Cd2ZrTiO6 (R3)

Cd2ZrTiO6 was modelled from CdZrO3 (R32; itself made from Al2O3 by substitution) by replacing 50% of the Zr by Ti in an ordered pattern.

Method
Structure relaxed by PBEsol in the program VASP. Also run on that structure: G0W0@PBE (VASP). Relaxed separately: the machine-learned potential MACE-MPA-0.

Computing times, on virtual CPUs of a shared server
Method | k-points | One run
PBEsol (VASP) | 5×5×5 | not given
r2SCAN (GPAW) | 5×5×5 | 3.6 min on 6 CPUs
HSE06 (VASP) | 3×3×3 | not given
G0W0@PBE (VASP) | 2×2×2 | not given
MACE-MPA-0 | n/a | under 1 s on 1 CPU
One run is the wall time to compute the 10-atom cell from scratch, at fixed geometry with those k-points, plus any analysis of its bands, orbitals and charges, which differs between methods.

The G0W0@PBE k-mesh misses a band edge, which was reached by a step of 0.11 eV along the PBEsol bands. A static permittivity above about 25 can be sensitive to the pseudopotential for Ti. Programs then differ by 10 to 40%, and two that agree can share an error.

Properties
Band gap (eV): PBEsol gives 2.20, G0W0@PBE gives 3.55
Formation energy (eV/atom): PBEsol gives −2.387, MACE-MPA-0 gives −2.441
Volume per atom (Å³): PBEsol gives 12.46, MACE-MPA-0 gives 13.36
Mean static permittivity: PBEsol gives 29.5

In PBEsol the gap is indirect; the valence edge is mainly O p; the conduction edge is mainly Ti d and Cd s.

Stability
At 0 K, PBEsol finds no imaginary vibration at the zone centre.

Structure
The crystal is trigonal (R3). Its primitive cell in fractional coordinates:
a, b, c = 5.706, 5.706, 5.706 Å; α, β, γ = 57.77°, 57.77°, 57.77°
O 0.6423 0.3384 0.0237
O 0.2303 0.5011 0.7621
O 0.3384 0.0237 0.6423
O 0.0237 0.6423 0.3384
O 0.5011 0.7621 0.2303
O 0.7621 0.2303 0.5011
Ti 0.396 0.396 0.396
Zr 0.6065 0.6065 0.6065
Cd 0.8862 0.8862 0.8862
Cd 0.1136 0.1136 0.1136